Relaxed structures: LaYO3

In LaYO3, a fraction x of the La atoms was replaced by Sc. Every composition used one cell of 10 atoms with 2 of these sites, and the atoms and the lattice relaxed.

ScYO3 (C2/m), unstable to distortion according to a learned potential, relaxed in PBEsol (VASP):
{"group": "C2/m", "cell": {"a": 12.749, "b": 3.546, "c": 6.031, "beta": 117.1}, "sites": [["O", "2a", 0, 0, 0], ["O", "2d", 0, 0.5, 0.5], ["O", "4i", 0.1743, 0, 0.4907], ["O", "4i", 0.1801, 0.5, 0.0296], ["Sc", "4i", 0.1336, 0.5, 0.3022], ["Y", "4i", 0.1177, 0, 0.7937]]}
